Mg2CuIn (Cmmm)

This crystal was modelled from Mg2AuIn (Cmmm) by replacing Au by Cu.

We optimised the atoms and lattice with plane-wave r2SCAN in our DFT code, keeping the symmetry. For comparison we relaxed it with PBEsol (our DFT code).

Computing times, on virtual CPUs of a shared AMD EPYC server
Method | k-points | One run
r2SCAN (our DFT code) | 7×7×10 | 36 s on 1 CPU
PBEsol (our DFT code) | 7×7×10 | 21 s on 1 CPU
r2SCAN+rVV10 (our DFT code) | 7×7×10 | 19 s on 1 CPU
HSE06 (VASP) | 8×8×10 | not given
One run is the wall time to compute the 4-atom cell from scratch, at fixed geometry with those k-points, plus any analysis of its bands, orbitals and charges, which differs between methods. HSE06 (VASP) takes its exact exchange from every second k-point along each axis.

A machine-learned potential finds that this structure, once disturbed, distorts and gains at least 13 meV per atom. The plasma energy is the unscreened one, from the bands' slopes on the Fermi surface, which was sampled on a fine grid of its own, and not on the k-mesh. It is not the plasmon's energy, which is shifted by transitions between bands. Among metals that have been measured, Drude fits to optical data mostly come within 10% of such values for simple and noble metals. They are up to about 40% lower for transition metals and their compounds, and lower still for strongly correlated ones. The mean over directions is a root mean square. The product ρλ of resistivity and mean free path follows from the Fermi surface alone, which was sampled on a fine grid of its own, and not on the k-mesh. It assumes one mean free path λ for all electrons, and gives neither ρ nor λ by itself. The smaller it is, the less resistivity a thin film's or wire's surfaces add. As a guide to real films it is rough: among metals that have been measured, fits to resistivity against thickness match it for some, and are larger for most, at times tenfold. The mean over directions is a harmonic one.

The crystal is orthorhombic (Cmmm). Its primitive cell in JSON:
{"lattice_angstrom": [[3.0543, -3.6951, 0.0], [3.0543, 3.6951, 0.0], [0.0, 0.0, 3.3541]], "species": ["Mg", "Mg", "In", "Cu"], "fractional": [[0.0, 0.5, 0.0], [0.5, 0.0, 0.0], [0.0, 0.0, 0.5], [0.5, 0.5, 0.5]]}

Formation energy (eV/atom): r2SCAN gives −0.004, PBEsol gives 0.003
Volume per atom (Å³): r2SCAN gives 18.93, PBEsol gives 18.73
Drude plasma energy (mean over directions), in eV: r2SCAN gives 7.90, PBEsol gives 7.96
Resistivity times mean free path, ρλ (mean over directions), in 10⁻¹⁶ Ω m²: r2SCAN gives 9.64, PBEsol gives 9.37

It has no band gap in r2SCAN. It has none in HSE06 either. The hybrid HSE06 in our DFT code has no result, as it relaxes the parent to another structure. The hybrid HISS in our DFT code has no result, as its relaxation didn't settle in 14 steps.

At 0 K, PBEsol finds it unstable, with imaginary vibration at the zone centre (down to 55i cm⁻¹).